Orthorhombic BaSrAg4 from first principles

This crystal was built from BaSrCu4 (Immm) by replacing Cu by Ag.

Structure relaxed by r2SCAN in a DFT program. Relaxed separately: the hybrid HSE06, PBEsol and the machine-learned potential PET-OMat-S.

Computing times, on virtual CPUs of a shared Intel Xeon server
Method | k-points | One run
r2SCAN | 10×10×10 | 2.4 min on 2 CPUs
PBEsol | 10×10×10 | 3.1 min on 1 CPU
r2SCAN+rVV10 | 10×10×10 | 2.8 min on 1 CPU
HSE06 | 8×8×8 | 95 s on 12 CPUs
HISS | 8×8×8 | 90 s on 12 CPUs
PET-OMat-S | n/a | under 1 s on 1 CPU
One run is the wall time to compute the 6-atom cell from scratch, at fixed geometry with those k-points, plus any analysis of its bands, orbitals and charges, which differs between methods.

HSE06 tends to make a metal's bands too wide and its moments too large, so a GGA is often nearer to measurement. The density of states is a broadened average over interpolated bands, and can be 20% or more from the value at the Fermi level itself.

The crystal is orthorhombic (Immm). Its primitive cell in JSON:
{"lattice_angstrom": [[-2.3981, 4.1636, 4.2407], [2.3981, -4.1636, 4.2407], [2.3981, 4.1636, -4.2407]], "species": ["Ag", "Ag", "Ag", "Ag", "Sr", "Ba"], "fractional": [[0.5769, 0.2434, 0.3335], [0.4231, 0.7566, 0.6665], [0.9098, 0.2434, 0.6665], [0.0902, 0.7566, 0.3335], [0.5, 0.5, 0.0], [0.0, 0.0, 0.0]]}

At 0 K, r2SCAN finds no imaginary vibration at the zone centre, though PBEsol finds a vibration that is very soft or unstable.

Property | Method and value
Formation energy (eV/atom) | r2SCAN gives −0.279, HSE06 gives −0.263, PBEsol gives −0.240, PET-OMat-S gives −0.297
Volume per atom (Å³) | r2SCAN gives 28.23, HSE06 gives 29.21, PBEsol gives 26.93, PET-OMat-S gives 29.12
Bulk modulus (GPa) | PBEsol gives 41, PET-OMat-S gives 33
Density of states at E_F (states/eV per atom) | r2SCAN gives 0.36, HSE06 gives 0.34, PBEsol gives 0.37
Shear modulus (GPa) | PBEsol gives 18, PET-OMat-S gives 14
Debye temperature from elasticity (K) | PBEsol gives 180, PET-OMat-S gives 161
Highest phonon at Γ (cm⁻¹) | r2SCAN gives 140, HSE06 gives 131, PBEsol gives 147, PET-OMat-S gives 131

It has no band gap in r2SCAN. It has none in HSE06 or HISS either.